LaGdBiO2 (P4/mmm)

This crystal was derived from La2BiO2 (I4/mmm) by making a 1 + 1 superlattice of La and Nd (100) planes, then replacing Nd by Gd.

Method
Structure relaxed by PBEsol in the program VASP. Relaxed separately: the machine-learned potential MACE-MPA-0.

Computing times, on virtual CPUs of a shared Intel Xeon server
Method | k-points | One run
PBEsol (VASP) | 8×8×2 | 26 min on 16 CPUs
MACE-MPA-0 | n/a | under 1 s on 1 CPU
One run is the wall time to compute the 10-atom cell from scratch, at fixed geometry with those k-points, plus any analysis of its bands, orbitals and charges, which differs between methods.

PBEsol: Without U the 4f levels lie too near the Fermi level. The density of states is a broadened average over interpolated bands, and can be 20% or more from the value at the Fermi level itself. The spins were started parallel, and another order may lie lower.

Structure
{"space_group": "P4/mmm (No. 123)", "abc_angstrom": [3.947, 3.947, 13.809], "angles": [90, 90, 90], "sites": [["O", "4i", 0, 0.5, 0.258], ["Gd", "2g", 0, 0, 0.338], ["La", "2h", 0.5, 0.5, 0.1679], ["Bi", "1a", 0, 0, 0], ["Bi", "1d", 0.5, 0.5, 0.5]]}

Properties
Formation energy (eV/atom): PBEsol gives −2.740, MACE-MPA-0 gives −2.767
Spin moment per atom (μB): PBEsol gives 1.39
Volume per atom (Å³): PBEsol gives 21.52, MACE-MPA-0 gives 22.46
Bulk modulus (GPa): MACE-MPA-0 gives 59
Density of states at E_F (states/eV per atom): PBEsol gives 0.15

It has no band gap in PBEsol, and the states at the Fermi level are mainly Bi p. OFR2 in the program VASP has no result, as it failed a test of convergence.

Stability
At 0 K, MACE-MPA-0 finds no imaginary vibration in a supercell of 40 atoms.